Crystal record: CdSn4Se5 (I4/mmm)

This crystal was modelled from CdSn4Te5 (I4/mmm; itself made from PbSn4Te5 by substitution) by replacing Te by Se.

We optimised the atoms and lattice with plane-wave r2SCAN in VASP, keeping the symmetry. For comparison we relaxed it with PBEsol (VASP) and the machine-learned potential PET-MAD-S 1.6.

Computing times, on virtual CPUs of a shared AMD EPYC server
Method | k-points | One run
r2SCAN (VASP) | 8×8×8 | 3.3 min on 8 CPUs
PBEsol (VASP) | 8×8×8 | 3.7 min on 2 CPUs
TPSS (VASP) | 8×8×8 | 8.7 min on 4 CPUs
v2-sregTM (VASP) | 8×8×8 | 2.9 min on 6 CPUs
HSE06 (VASP) | 4×4×4 | 28 min on 16 CPUs
PET-MAD-S 1.6 | n/a | under 1 s on 1 CPU
One run is the wall time to compute the 10-atom cell from scratch, at fixed geometry with those k-points, plus any analysis of its bands, orbitals and charges, which differs between methods.

The density of states is a broadened average over interpolated bands, and can be 20% or more from the value at the Fermi level itself.

data_CdSn4Se5
_symmetry_space_group_name_H-M 'I4/mmm'
_symmetry_Int_Tables_number 139
_cell_length_a 4.237
_cell_length_b 4.237
_cell_length_c 29.764
_cell_angle_alpha 90
_cell_angle_beta 90
_cell_angle_gamma 90
loop_
_atom_site_label
_atom_site_fract_x
_atom_site_fract_y
_atom_site_fract_z
Cd1 0 0 0
Sn1 0 0 0.4046
Sn2 0 0 0.2016
Se1 0 0 0.093
Se2 0 0 0.5
Se3 0 0 0.2982

Property | Method and value
Formation energy (eV/atom) | r2SCAN gives −0.449, PBEsol gives −0.443, PET-MAD-S 1.6 gives −0.462
Volume per atom (Å³) | r2SCAN gives 26.72, PBEsol gives 25.62, PET-MAD-S 1.6 gives 26.78
Density of states at E_F (states/eV per atom) | r2SCAN gives 0.03, PBEsol gives 0.08

It has no band gap in r2SCAN.

At 0 K, PET-MAD-S 1.6 finds it unstable, with imaginary vibration at the zone centre (down to 57i cm⁻¹).